Computed properties of Sc2Ni3Zn (P63/mmc)

The starting structure is a calculated one from the Alexandria database (agm005683340).

Method
The geometry is from r2SCAN (our DFT code, 500 eV cutoff) under symmetry constraints. Single-point runs followed with the hybrid HSE06 (our DFT code). Values from PBEsol (our DFT code) and the machine-learned potential PET-OMat-S follow a separate relaxation.

Computing times, on virtual CPUs of a shared AMD EPYC server
Method | k-points | One run
r2SCAN (our DFT code) | 8×8×5 | 58 s on 1 CPU
r2SCAN (VASP) | 8×8×5 | not given
PBEsol (our DFT code) | 8×8×5 | 32 s on 1 CPU
MGGAC (VASP) | 8×8×5 | not given
r2SCAN+rVV10 (our DFT code) | 8×8×5 | 38 s on 1 CPU
HSE06 (our DFT code) | 8×8×5 | 1.9 min on 12 CPUs
PET-OMat-S | n/a | under 1 s on 1 CPU
One run is the wall time to compute the 12-atom cell from scratch, at fixed geometry with those k-points, plus any analysis of its bands, orbitals and charges, which differs between methods.

The properties listed below are for a state with no moment on Ni. HSE06 tends to make a metal's bands too wide and its moments too large, so a GGA is often nearer to measurement. The density of states is a broadened average over interpolated bands, and can be 20% or more from the value at the Fermi level itself.

Structure
{"space_group": "P63/mmc (No. 194)", "abc_angstrom": [4.997, 4.997, 7.797], "angles": [90, 90, 120], "sites": [["Sc", "4f", 0.3333, 0.6667, 0.0608], ["Ni", "6h", 0.3407, 0.1704, 0.25], ["Zn", "2a", 0, 0, 0]]}

Properties
Formation energy (eV/atom): r2SCAN gives −0.494, PBEsol gives −0.517, PET-OMat-S gives −0.499
Volume per atom (Å³): r2SCAN gives 14.05, PBEsol gives 13.80, PET-OMat-S gives 14.36
Bulk modulus (GPa): PBEsol gives 140, PET-OMat-S gives 125
Density of states within 0.4 eV of E_F (states/eV per atom): r2SCAN gives 0.61, HSE06 gives 0.46, PBEsol gives 0.65
Shear modulus (GPa): PBEsol gives 57, PET-OMat-S gives 46
Debye temperature from elasticity (K): PBEsol gives 406, PET-OMat-S gives 369
Highest phonon at Γ (cm⁻¹): PBEsol gives 313, PET-OMat-S gives 303

It has no band gap in r2SCAN, and the states at the Fermi level are mainly Sc d and Ni d. It has none in HSE06 either.

Stability
At 0 K, PBEsol finds no imaginary vibration at the zone centre.